Tetragonal CuGeBi2 from first principles

This crystal was modelled from HgGeSb2 (I-42d) by replacing Sb by Bi, then replacing Hg by Cu.

Method
r2SCAN: meta-GGA DFT (VASP), gave the structure
MACE-MPA-0: machine-learned potential, relaxed for itself

Computing times, on virtual CPUs of a shared Intel Xeon server
Method | k-points | One run
r2SCAN (VASP) | 7×7×7 | not given
r2SCAN (GPAW) | 7×7×7 | 6.2 min on 8 CPUs
OFR2 (VASP) | 7×7×7 | not given
HSE06 (VASP) | 6×6×6 | not given
MACE-MPA-0 | n/a | under 1 s on 1 CPU
One run is the wall time to compute the 8-atom cell from scratch, at fixed geometry with those k-points, plus any analysis of its bands, orbitals and charges, which differs between methods. HSE06 (VASP) takes its exact exchange from every second k-point along each axis.

The density of states is a broadened average over interpolated bands, and can be 20% or more from the value at the Fermi level itself.

Structure
data_CuGeBi2
_symmetry_space_group_name_H-M 'I-42d'
_symmetry_Int_Tables_number 122
_cell_length_a 6.253
_cell_length_b 6.253
_cell_length_c 12.127
_cell_angle_alpha 90
_cell_angle_beta 90
_cell_angle_gamma 90
loop_
_atom_site_label
_atom_site_fract_x
_atom_site_fract_y
_atom_site_fract_z
Ge1 0 0 0.5
Bi1 0.25 0.2716 0.375
Cu1 0 0 0

Properties
Property | Method and value
Formation energy (eV/atom) | r2SCAN gives 0.262, MACE-MPA-0 gives 0.236
Volume per atom (Å³) | r2SCAN gives 29.64, MACE-MPA-0 gives 30.38
Bulk modulus (GPa) | MACE-MPA-0 gives 44
Density of states at E_F (states/eV per atom) | r2SCAN gives 0.45

It has no band gap in r2SCAN. It has none in HSE06 either.

Stability
At 0 K, MACE-MPA-0 finds no imaginary vibration in a supercell of 64 atoms. In r2SCAN it is unstable against its elements.